Relaxed structures: SnSe

A uniaxial stress strained SnSe along [001]. Positive strain is tensile. The atoms and the rest of the lattice relaxed, so that the only stress is the imposed one.

SnSe (Pnma), relaxed in r2SCAN+rVV10 (VASP):
{"group": "Pnma", "cell": {"a": 11.596, "b": 4.131, "c": 4.573}, "sites": [["Se", "4c", 0.1469, 0.75, 0.5119], ["Sn", "4c", 0.1188, 0.25, 0.1127]]}

SnSe (Pnma), -1.5% uniaxial strain along [001], relaxed in r2SCAN+rVV10 (VASP):
{"group": "Pnma", "cell": {"a": 11.633, "b": 4.154, "c": 4.504}, "sites": [["Se", "4c", 0.1469, 0.75, 0.5122], ["Sn", "4c", 0.1195, 0.25, 0.1069]]}

SnSe (Pnma), -1.5% uniaxial strain along [001], relaxed in rev-vdW-DF2 (VASP):
{"group": "Pnma", "cell": {"a": 11.747, "b": 4.236, "c": 4.372}, "sites": [["Se", "4c", 0.1434, 0.75, 0.5237], ["Sn", "4c", 0.1219, 0.25, 0.0931]]}

SnSe (Pnma), -0.75% uniaxial strain along [001], relaxed in r2SCAN+rVV10 (VASP):
{"group": "Pnma", "cell": {"a": 11.614, "b": 4.142, "c": 4.538}, "sites": [["Se", "4c", 0.1469, 0.75, 0.5124], ["Sn", "4c", 0.1191, 0.25, 0.1103]]}

SnSe (Pnma), -0.75% uniaxial strain along [001], relaxed in rev-vdW-DF2 (VASP):
{"group": "Pnma", "cell": {"a": 11.729, "b": 4.222, "c": 4.406}, "sites": [["Se", "4c", 0.1436, 0.75, 0.5236], ["Sn", "4c", 0.1214, 0.25, 0.0967]]}

SnSe (Pnma), +0.75% uniaxial strain along [001], relaxed in r2SCAN+rVV10 (VASP):
{"group": "Pnma", "cell": {"a": 11.574, "b": 4.118, "c": 4.606}, "sites": [["Se", "4c", 0.1469, 0.75, 0.5117], ["Sn", "4c", 0.1184, 0.25, 0.1153]]}

SnSe (Pnma), +0.75% uniaxial strain along [001], relaxed in rev-vdW-DF2 (VASP):
{"group": "Pnma", "cell": {"a": 11.699, "b": 4.195, "c": 4.472}, "sites": [["Se", "4c", 0.1438, 0.75, 0.5234], ["Sn", "4c", 0.1206, 0.25, 0.1036]]}

SnSe (Pnma), +1.5% uniaxial strain along [001], relaxed in r2SCAN+rVV10 (VASP):
{"group": "Pnma", "cell": {"a": 11.554, "b": 4.107, "c": 4.641}, "sites": [["Se", "4c", 0.1469, 0.75, 0.5118], ["Sn", "4c", 0.1181, 0.25, 0.1183]]}

SnSe (Pnma), +1.5% uniaxial strain along [001], relaxed in rev-vdW-DF2 (VASP):
{"group": "Pnma", "cell": {"a": 11.681, "b": 4.183, "c": 4.505}, "sites": [["Se", "4c", 0.1439, 0.75, 0.5233], ["Sn", "4c", 0.1202, 0.25, 0.1069]]}

SnSe (Pnma), +1.5% uniaxial strain along [001], other dimensions held, relaxed in r2SCAN+rVV10 (VASP):
{"group": "Pnma", "cell": {"a": 11.594, "b": 4.13, "c": 4.641}, "sites": [["Se", "4c", 0.1471, 0.75, 0.511], ["Sn", "4c", 0.1188, 0.25, 0.1182]]}

SnSe (Pnma), +1.5% uniaxial strain along [001], other dimensions held, relaxed in rev-vdW-DF2 (VASP):
{"group": "Pnma", "cell": {"a": 11.714, "b": 4.208, "c": 4.505}, "sites": [["Se", "4c", 0.144, 0.75, 0.5223], ["Sn", "4c", 0.121, 0.25, 0.1065]]}
